Relaxed structures: InSe

In InSe, every Se atom was replaced by S or Te. Each began in the structure of InSe, and the atoms and the lattice relaxed within its symmetry.

InSe (C2/m), relaxed in optB88-vdW (SIESTA):
{"group": "C2/m", "cell": {"a": 17.203, "b": 4.119, "c": 10.32, "beta": 97.81}, "sites": [["In", "4i", 0.0702, 0, 0.0894], ["In", "4i", 0.1317, 0.5, 0.4364], ["In", "4i", 0.2428, 0, 0.7109], ["Se", "4i", 0.0375, 0, 0.3428], ["Se", "4i", 0.1395, 0.5, 0.7004], ["Se", "4i", 0.1685, 0.5, 0.0502]]}

InS (C2/m), relaxed in r2SCAN+D3(BJ) (our DFT code):
{"group": "C2/m", "cell": {"a": 16.741, "b": 3.854, "c": 9.834, "beta": 98.29}, "sites": [["In", "4i", 0.0712, 0, 0.0926], ["In", "4i", 0.1317, 0.5, 0.439], ["In", "4i", 0.2415, 0, 0.7107], ["S", "4i", 0.0432, 0, 0.3429], ["S", "4i", 0.1431, 0.5, 0.6982], ["S", "4i", 0.1658, 0.5, 0.0606]]}

InS (C2/m), relaxed in rVV10 (our DFT code):
{"group": "C2/m", "cell": {"a": 16.683, "b": 3.931, "c": 9.897, "beta": 96.72}, "sites": [["In", "4i", 0.0718, 0, 0.0915], ["In", "4i", 0.1297, 0.5, 0.4402], ["In", "4i", 0.2398, 0, 0.7142], ["S", "4i", 0.0405, 0, 0.3448], ["S", "4i", 0.1394, 0.5, 0.7023], ["S", "4i", 0.1682, 0.5, 0.056]]}

InS (C2/m), relaxed in HSE06+D3(BJ) (our DFT code):
{"group": "C2/m", "cell": {"a": 16.316, "b": 3.818, "c": 9.643, "beta": 96.67}, "sites": [["In", "4i", 0.0714, 0, 0.0923], ["In", "4i", 0.131, 0.5, 0.4415], ["In", "4i", 0.239, 0, 0.7139], ["S", "4i", 0.0417, 0, 0.3455], ["S", "4i", 0.1389, 0.5, 0.7028], ["S", "4i", 0.1681, 0.5, 0.0582]]}

InS (C2/m), relaxed in optB88-vdW (SIESTA):
{"group": "C2/m", "cell": {"a": 16.601, "b": 3.939, "c": 9.891, "beta": 96.29}, "sites": [["In", "4i", 0.0714, 0, 0.0918], ["In", "4i", 0.1299, 0.5, 0.4404], ["In", "4i", 0.2393, 0, 0.715], ["S", "4i", 0.0393, 0, 0.346], ["S", "4i", 0.1377, 0.5, 0.7036], ["S", "4i", 0.1691, 0.5, 0.0544]]}

InTe (C2/m), relaxed in r2SCAN+D3(BJ) (our DFT code):
{"group": "C2/m", "cell": {"a": 18.402, "b": 4.323, "c": 11.005, "beta": 101.84}, "sites": [["In", "4i", 0.0669, 0, 0.0871], ["In", "4i", 0.1359, 0.5, 0.4288], ["In", "4i", 0.2492, 0.5, 0.2975], ["Te", "4i", 0.039, 0, 0.3352], ["Te", "4i", 0.1488, 0.5, 0.6895], ["Te", "4i", 0.1625, 0.5, 0.0512]]}

InTe (C2/m), relaxed in rVV10 (our DFT code):
{"group": "C2/m", "cell": {"a": 18.163, "b": 4.43, "c": 11.019, "beta": 99.29}, "sites": [["In", "4i", 0.0676, 0, 0.0859], ["In", "4i", 0.1332, 0.5, 0.4313], ["In", "4i", 0.2485, 0, 0.7069], ["Te", "4i", 0.0353, 0, 0.339], ["Te", "4i", 0.1438, 0.5, 0.696], ["Te", "4i", 0.1663, 0.5, 0.0456]]}

InTe (C2/m), relaxed in HSE06+D3(BJ) (our DFT code):
{"group": "C2/m", "cell": {"a": 17.636, "b": 4.269, "c": 10.66, "beta": 98.92}, "sites": [["In", "4i", 0.0671, 0, 0.087], ["In", "4i", 0.1348, 0.5, 0.4342], ["In", "4i", 0.247, 0, 0.7054], ["Te", "4i", 0.0364, 0, 0.3414], ["Te", "4i", 0.1421, 0.5, 0.6984], ["Te", "4i", 0.1669, 0.5, 0.0482]]}

InTe (C2/m), relaxed in optB88-vdW (SIESTA):
{"group": "C2/m", "cell": {"a": 18.189, "b": 4.414, "c": 11.016, "beta": 99.32}, "sites": [["In", "4i", 0.0673, 0, 0.0861], ["In", "4i", 0.1333, 0.5, 0.4308], ["In", "4i", 0.249, 0, 0.7067], ["Te", "4i", 0.0351, 0, 0.3393], ["Te", "4i", 0.1439, 0.5, 0.6957], ["Te", "4i", 0.1663, 0.5, 0.0457]]}

InTe (C2/m), held on the lattice of InSe, relaxed in r2SCAN+D3(BJ) (our DFT code):
{"group": "C2/m", "cell": {"a": 17.369, "b": 4.014, "c": 10.265, "beta": 100.06}, "sites": [["In", "4i", 0.0673, 0, 0.0869], ["In", "4i", 0.1382, 0.5, 0.4379], ["In", "4i", 0.2452, 0, 0.7039], ["Te", "4i", 0.0334, 0, 0.3417], ["Te", "4i", 0.1362, 0.5, 0.7054], ["Te", "4i", 0.1698, 0.5, 0.0418]]}

InTe (C2/m), held on the lattice of InSe, relaxed in rVV10 (our DFT code):
{"group": "C2/m", "cell": {"a": 17.245, "b": 4.113, "c": 10.322, "beta": 98.05}, "sites": [["In", "4i", 0.0672, 0, 0.0868], ["In", "4i", 0.1381, 0.5, 0.4421], ["In", "4i", 0.2423, 0, 0.7058], ["Te", "4i", 0.0333, 0, 0.3461], ["Te", "4i", 0.1317, 0.5, 0.712], ["Te", "4i", 0.1721, 0.5, 0.0414]]}

InTe (C2/m), held on the lattice of InSe, relaxed in HSE06+D3(BJ) (our DFT code):
{"group": "C2/m", "cell": {"a": 16.85, "b": 3.972, "c": 10.028, "beta": 98.08}, "sites": [["In", "4i", 0.0672, 0, 0.0878], ["In", "4i", 0.1396, 0.5, 0.4434], ["In", "4i", 0.2413, 0, 0.7053], ["Te", "4i", 0.0339, 0, 0.3477], ["Te", "4i", 0.1303, 0.5, 0.7128], ["Te", "4i", 0.1728, 0.5, 0.0423]]}

InTe (C2/m), held on the lattice of InSe, relaxed in optB88-vdW (SIESTA):
{"group": "C2/m", "cell": {"a": 17.208, "b": 4.119, "c": 10.321, "beta": 97.83}, "sites": [["In", "4i", 0.0669, 0, 0.087], ["In", "4i", 0.1389, 0.5, 0.442], ["In", "4i", 0.2418, 0, 0.7064], ["Te", "4i", 0.0342, 0, 0.3473], ["Te", "4i", 0.131, 0.5, 0.7115], ["Te", "4i", 0.172, 0.5, 0.042]]}
